Computed properties of Zr3TiRe8 (P3m1)

This crystal was derived from ZrRe2 (P63/mmc) by replacing 25% of the Zr by Ti in an ordered pattern.

r2SCAN: meta-GGA DFT (our DFT code), gave the structure
PBEsol: plane-wave DFT (our DFT code), relaxed for itself
PET-OMat-S: machine-learned potential, relaxed for itself
AM05: plane-wave DFT (VASP), at the r2SCAN geometry

Computing times, on virtual CPUs of a shared Intel Xeon (Granite Rapids) server
Method | k-points | One run
r2SCAN (our DFT code) | 7×7×4 | 4.7 min on 1 CPU
r2SCAN (VASP) | 7×7×4 | not given
PBEsol (our DFT code) | 7×7×4 | 2.5 min on 1 CPU
AM05 (VASP) | 7×7×4 | not given
revTPSS (VASP) | 7×7×4 | not given
PET-OMat-S | n/a | under 1 s on 1 CPU
One run is the wall time to compute the 12-atom cell from scratch, at fixed geometry with those k-points, plus any analysis of its bands, orbitals and charges, which differs between methods.

The density of states is a broadened average over interpolated bands, and can be 20% or more from the value at the Fermi level itself.

Property | r2SCAN | PBEsol | PET-OMat-S | AM05
Formation energy (eV/atom) | −0.371 | −0.304 | −0.340 | n/a
Volume per atom (Å³) | 17.07 | 16.79 | 17.31 | n/a
Bulk modulus (GPa) | n/a | 272 | 249 | n/a
Density of states within 0.4 eV of E_F (states/eV per atom) | 0.91 | 0.98 | n/a | 1.00
Shear modulus (GPa) | n/a | 73 | 62 | n/a
Debye temperature from elasticity (K) | n/a | 289 | 269 | n/a

It has no band gap in r2SCAN, and the states at the Fermi level are mainly Re d.

At 0 K, PBEsol finds no imaginary vibration at the zone centre. Its r2SCAN energy of mixing from ZrRe2 and TiRe2 in the P63/mmc structure is +4 meV/atom.

The crystal is trigonal (P3m1). Its primitive cell in POSCAR format:
Zr3TiRe8
1.0
5.2478 0 0
-2.6239 4.5448 0
0 0 8.5862
Ti Zr Re
1 3 8
Direct
0.3333 0.6667 0.4395
0.6667 0.3333 0.9382
0.6667 0.3333 0.5581
0.3333 0.6667 0.0645
0.6561 0.8281 0.7477
0.3429 0.1715 0.2523
0.8285 0.1715 0.2523
0.1719 0.3439 0.7477
0.1719 0.8281 0.7477
0.8285 0.6571 0.2523
0 0 0.4997
0 0 0.0001